Nb5Pd (P4/mmm)

Nb5Pd was derived from Ta5Pd (P4/mmm) by replacing Ta by Nb.

How was it computed?
Structure relaxed by r2SCAN in the program VASP. Also run on that structure: LDA (VASP). Relaxed separately: PBEsol (GPAW) and the machine-learned potential PET-OMAD-S.

Computing times, on virtual CPUs of a shared Intel Xeon server
Method | k-points | One run
r2SCAN (VASP) | 11×11×4 | not given
r2SCAN (GPAW) | 11×11×4 | 4.4 min on 4 CPUs
PBEsol (GPAW) | 11×11×4 | 1.9 min on 4 CPUs
LDA (VASP) | 11×11×4 | not given
v2-sregTM (VASP) | 11×11×4 | not given
revTPSS (VASP) | 11×11×4 | not given
PET-OMAD-S | n/a | under 1 s on 1 CPU
One run is the wall time to compute the 6-atom cell from scratch, at fixed geometry with those k-points, plus any analysis of its bands, orbitals and charges, which differs between methods.

The density of states is a broadened average over interpolated bands, and can be 20% or more from the value at the Fermi level itself.

Where are the atoms?
The crystal is tetragonal (P4/mmm). Its primitive cell in extended XYZ format, in Å:
6
Lattice="3.3112 0 0 0 3.3112 0 0 0 9.5997" pbc="T T T"
Pd 1.656 1.656 4.8
Nb 0 0 0
Nb 0 0 3.195
Nb 0 0 6.405
Nb 1.656 1.656 1.648
Nb 1.656 1.656 7.951

What does the calculation predict?
Property | Method and value
Formation energy (eV/atom) | r2SCAN gives −0.084, PBEsol gives −0.083, PET-OMAD-S gives −0.089
Volume per atom (Å³) | r2SCAN gives 17.54, PBEsol gives 17.05, PET-OMAD-S gives 17.14
Bulk modulus (GPa) | PET-OMAD-S gives 163
Density of states at E_F (states/eV per atom) | r2SCAN gives 1.01, PBEsol gives 1.07, LDA gives 1.10

It has no band gap in r2SCAN, and the states at the Fermi level are mainly Nb d.

What is known of its stability?
At 0 K, PET-OMAD-S finds no imaginary vibration in a supercell of 24 atoms.